Relaxed structures: Ba3Zr2TiO9

One point defect at a time was put into Ba3Zr2TiO9: O vacancy (next to 2 Zr); O vacancy (next to 1 Ti and 1 Zr); Ba interstitial. The perfect cell has 30 atoms. Its lattice was held, and the atoms relaxed.

Ba3Zr2TiO9 (P-3m1), relaxed in r2SCAN:
{"group": "P-3m1", "cell": {"a": 5.841, "c": 7.161}, "sites": [["Ba", "1a", 0, 0, 0], ["Ba", "2d", "1/3", "2/3", 0.3361], ["O", "3e", 0, 0.5, 0], ["O", "6i", 0.1613, 0.3225, 0.6597], ["Ti", "1b", 0, 0, 0.5], ["Zr", "2d", "1/3", "2/3", 0.8273]]}

Ba3Zr2TiO9 (P-3m1), relaxed in r2SCAN+D3(BJ):
{"group": "P-3m1", "cell": {"a": 5.825, "c": 7.14}, "sites": [["Ba", "1a", 0, 0, 0], ["Ba", "2d", "1/3", "2/3", 0.6642], ["O", "3e", 0, 0.5, 0], ["O", "6i", 0.1612, 0.3224, 0.3404], ["Ti", "1b", 0, 0, 0.5], ["Zr", "2d", "1/3", "2/3", 0.1729]]}

A neutral O vacancy (next to 2 Zr) in Ba3Zr2TiO9 (P-3m1), 30-atom cell, spin-polarized, relaxed in r2SCAN:
{"group": "C2/m", "cell": {"a": 10.117, "b": 5.841, "c": 14.321, "beta": 90.0}, "sites": [["Ba", "2a", 0, 0, 0], ["Ba", "2c", 0, 0, 0.5], ["Ba", "4i", 0.1665, 0.5, 0.3343], ["Ba", "4i", 0.1666, 0.5, 0.829], ["O", "2d", 0, 0.5, 0.5], ["O", "4e", 0.25, 0.25, 0], ["O", "4f", 0.25, 0.25, 0.5], ["O", "4i", 0.1633, 0, 0.3275], ["O", "4i", 0.1652, 0, 0.8289], ["O", "8j", 0.0764, 0.2457, 0.1656], ["O", "8j", 0.0795, 0.2426, 0.67], ["Ti", "4i", 0.0018, 0, 0.2521], ["Zr", "4i", 0.1658, 0.5, 0.5863], ["Zr", "4i", 0.1741, 0.5, 0.0914]]}

A neutral O vacancy (next to 2 Zr) in Ba3Zr2TiO9 (P-3m1), 30-atom cell, spin-polarized, relaxed in PBEsol (doubtful):
{"group": "C2/m", "cell": {"a": 10.058, "b": 5.807, "c": 14.237, "beta": 90.0}, "sites": [["Ba", "2a", 0, 0, 0], ["Ba", "2c", 0, 0, 0.5], ["Ba", "4i", 0.1666, 0.5, 0.6661], ["Ba", "4i", 0.1668, 0.5, 0.1705], ["O", "2d", 0, 0.5, 0.5], ["O", "4e", 0.25, 0.25, 0], ["O", "4f", 0.25, 0.25, 0.5], ["O", "4i", 0.1625, 0, 0.6722], ["O", "4i", 0.1659, 0, 0.1715], ["O", "8j", 0.0761, 0.2446, 0.8335], ["O", "8j", 0.0799, 0.2423, 0.3299], ["Ti", "4i", 0.0017, 0, 0.7486], ["Zr", "4i", 0.1659, 0.5, 0.4136], ["Zr", "4i", 0.1724, 0.5, 0.9098]]}

A neutral O vacancy (next to 2 Zr) in Ba3Zr2TiO9 (P-3m1), 30-atom cell, spin-polarized, relaxed in r2SCAN+D3(BJ):
{"group": "C2/m", "cell": {"a": 10.089, "b": 5.825, "c": 14.281, "beta": 90.0}, "sites": [["Ba", "2a", 0, 0, 0], ["Ba", "2c", 0, 0, 0.5], ["Ba", "4i", 0.1663, 0.5, 0.3342], ["Ba", "4i", 0.167, 0.5, 0.8293], ["O", "2d", 0, 0.5, 0.5], ["O", "4e", 0.25, 0.25, 0], ["O", "4f", 0.25, 0.25, 0.5], ["O", "4i", 0.163, 0, 0.3274], ["O", "4i", 0.1658, 0, 0.8288], ["O", "8j", 0.0758, 0.2454, 0.1655], ["O", "8j", 0.0797, 0.2424, 0.67], ["Ti", "4i", 0.0013, 0, 0.252], ["Zr", "4i", 0.1659, 0.5, 0.5863], ["Zr", "4i", 0.1732, 0.5, 0.091]]}

A neutral Ba interstitial in Ba3Zr2TiO9 (P-3m1), 30-atom cell, relaxed in r2SCAN:
31
Lattice="5.8412 0 0 -2.9206 5.0586 0 0 0 14.3211" pbc="T T T"
O 1.407 2.501 0.044
O 4.327 2.498 0.037
O -0.051 5.027 0.044
Ba 2.159 4.619 1.114
Zr 2.722 1.572 1.386
O 1.205 0.696 2.471
Ba -0.351 3.17 2.601
O 4.124 0.832 2.808
O 2.783 3.155 2.808
Ti 2.825 5.003 3.896
O -0.024 1.616 4.843
O -1.533 4.23 4.843
Ba 2.807 1.621 4.921
O 1.468 4.22 4.93
Zr -0.053 3.342 6.023
O 1.414 2.501 7.2
O 4.334 2.502 7.197
O -0.048 5.032 7.2
Ba 2.876 5.033 7.2
Zr 2.883 1.665 8.376
O 1.364 0.787 9.474
Ba 0.021 3.384 9.478
O 4.364 0.775 9.553
O 2.853 3.392 9.553
Ti 0.006 0.003 10.501
O 0.044 1.849 11.589
O -1.297 4.172 11.589
Ba 3.175 1.833 11.792
O 1.619 4.307 11.931
Zr 0.102 3.431 13.013
Ba 0.665 0.384 13.283

A neutral Ba interstitial in Ba3Zr2TiO9 (P-3m1), 30-atom cell, relaxed in PBEsol:
31
Lattice="5.8067 0 0 -2.9034 5.0288 0 0 0 14.2368" pbc="T T T"
O 1.401 2.486 0.04
O 4.303 2.484 0.04
O -0.05 4.999 0.04
Ba 2.139 4.587 1.102
Zr 2.713 1.567 1.375
O 1.194 0.689 2.448
Ba -0.348 3.152 2.586
O 4.104 0.827 2.8
O 2.768 3.14 2.8
Ti 2.815 4.978 3.865
O -0.013 1.609 4.809
O -1.517 4.213 4.809
Ba 2.792 1.612 4.895
O 1.468 4.2 4.905
Zr -0.05 3.323 5.983
O 1.405 2.488 7.158
O 4.309 2.488 7.156
O -0.046 5.002 7.158
Ba 2.857 5.002 7.157
Zr 2.863 1.653 8.33
O 1.347 0.778 9.414
Ba 0.017 3.362 9.418
O 4.332 0.764 9.502
O 2.828 3.37 9.502
Ti 2.901 5.028 10.448
O 0.039 1.834 11.515
O -1.296 4.146 11.515
Ba 3.155 1.822 11.724
O 1.612 4.283 11.864
Zr 0.096 3.408 12.938
Ba 0.668 0.386 13.213

A neutral Ba interstitial in Ba3Zr2TiO9 (P-3m1), 30-atom cell, relaxed in r2SCAN+D3(BJ):
31
Lattice="5.8249 0 0 -2.9124 5.0445 0 0 0 14.2805" pbc="T T T"
O 1.406 2.495 0.042
O 4.319 2.494 0.036
O -0.049 5.015 0.042
Ba 2.155 4.607 1.11
Zr 2.718 1.569 1.381
O 1.204 0.695 2.465
Ba -0.344 3.165 2.597
O 4.115 0.832 2.804
O 2.778 3.148 2.804
Ti 2.817 4.989 3.882
O -0.024 1.611 4.83
O -1.53 4.218 4.83
Ba 2.8 1.617 4.909
O 1.461 4.207 4.912
Zr -0.054 3.332 6.004
O 1.41 2.495 7.178
O 4.322 2.495 7.178
O -0.047 5.018 7.178
Ba 2.866 5.018 7.18
Zr 2.874 1.659 8.354
O 1.359 0.785 9.448
Ba 0.019 3.374 9.448
O 4.35 0.772 9.527
O 2.844 3.381 9.527
Ti 0.003 0.002 10.476
O 0.041 1.843 11.553
O -1.296 4.158 11.553
Ba 3.16 1.824 11.76
O 1.613 4.295 11.894
Zr 0.098 3.419 12.977
Ba 0.664 0.383 13.245
